Relaxed structures: Co4B3

A uniaxial stress strained Co4B3 along [010]. Positive strain is tensile. The atoms and the rest of the lattice relaxed, so that the only stress is the imposed one.

Co4B3 (C2/c), -3% uniaxial strain along [010], spin-polarized, relaxed in PBEsol (VASP):
{"group": "C2/c", "cell": {"a": 6.314, "b": 4.699, "c": 7.658, "beta": 101.91}, "sites": [["B", "4e", 0, 0.0675, 0.75], ["B", "8f", 0.2357, 0.0742, 0.9406], ["Co", "8f", 0.0407, 0.246, 0.4871], ["Co", "8f", 0.2014, 0.4371, 0.7896]]}

Co4B3 (C2/c), -1.5% uniaxial strain along [010], spin-polarized, relaxed in PBEsol (VASP):
{"group": "C2/c", "cell": {"a": 6.276, "b": 4.772, "c": 7.614, "beta": 101.34}, "sites": [["B", "4e", 0, 0.0713, 0.75], ["B", "8f", 0.2362, 0.0753, 0.9408], ["Co", "8f", 0.0417, 0.2452, 0.4865], ["Co", "8f", 0.2023, 0.4336, 0.7893]]}

Co4B3 (C2/c), +1.5% uniaxial strain along [010], spin-polarized, relaxed in PBEsol (VASP):
{"group": "C2/c", "cell": {"a": 6.21, "b": 4.917, "c": 7.514, "beta": 100.17}, "sites": [["B", "4e", 0, 0.0763, 0.75], ["B", "8f", 0.237, 0.0774, 0.9412], ["Co", "8f", 0.0431, 0.2431, 0.4836], ["Co", "8f", 0.2031, 0.4264, 0.7883]]}

Co4B3 (C2/c), +3% uniaxial strain along [010], spin-polarized, relaxed in PBEsol (VASP):
{"group": "C2/c", "cell": {"a": 6.185, "b": 4.99, "c": 7.454, "beta": 99.49}, "sites": [["B", "4e", 0, 0.0773, 0.75], ["B", "8f", 0.2373, 0.0784, 0.9415], ["Co", "8f", 0.0434, 0.2418, 0.4808], ["Co", "8f", 0.2027, 0.4222, 0.7874]]}

Co4B3 (C2/c), +3% uniaxial strain along [010], other dimensions held, spin-polarized, relaxed in PBEsol (VASP):
{"group": "C2/c", "cell": {"a": 6.241, "b": 4.99, "c": 7.566, "beta": 100.75}, "sites": [["B", "4e", 0, 0.0807, 0.75], ["B", "8f", 0.2369, 0.0774, 0.9408], ["Co", "8f", 0.0435, 0.2428, 0.486], ["Co", "8f", 0.2046, 0.4272, 0.7887]]}
